Relaxed structures: Na9NTe3

In Na9NTe3, every N atom was replaced by P or As. Each began in the structure of Na9NTe3, and the atoms and the lattice relaxed within its symmetry.

Na9NTe3 (Pm-3m), relaxed in PBEsol+D3(BJ) (SIESTA):
{"group": "Pm-3m", "cell": {"a": 6.772}, "sites": [["N", "1b", 0.5, 0.5, 0.5], ["Na", "1a", 0, 0, 0], ["Na", "8g", 0.2883, 0.2883, 0.2883], ["Te", "3d", 0, 0, 0.5]]}

Na9PTe3 (Pm-3m), relaxed in r2SCAN (GPAW):
{"group": "Pm-3m", "cell": {"a": 7.197}, "sites": [["Na", "1a", 0, 0, 0], ["Na", "8g", 0.2745, 0.2745, 0.2745], ["P", "1b", 0.5, 0.5, 0.5], ["Te", "3d", 0, 0, 0.5]]}

Na9PTe3 (Pm-3m), relaxed in PBEsol+D3(BJ) (SIESTA):
{"group": "Pm-3m", "cell": {"a": 7.016}, "sites": [["Na", "1a", 0, 0, 0], ["Na", "8g", 0.2736, 0.2736, 0.2736], ["P", "1b", 0.5, 0.5, 0.5], ["Te", "3d", 0, 0, 0.5]]}

Na9AsTe3 (Pm-3m), relaxed in PBEsol (VASP):
{"group": "Pm-3m", "cell": {"a": 7.218}, "sites": [["As", "1b", 0.5, 0.5, 0.5], ["Na", "1a", 0, 0, 0], ["Na", "8g", 0.272, 0.272, 0.272], ["Te", "3d", 0, 0, 0.5]]}

Na9AsTe3 (Pm-3m), relaxed in r2SCAN (GPAW):
{"group": "Pm-3m", "cell": {"a": 7.244}, "sites": [["As", "1b", 0.5, 0.5, 0.5], ["Na", "1a", 0, 0, 0], ["Na", "8g", 0.2722, 0.2722, 0.2722], ["Te", "3d", 0, 0, 0.5]]}
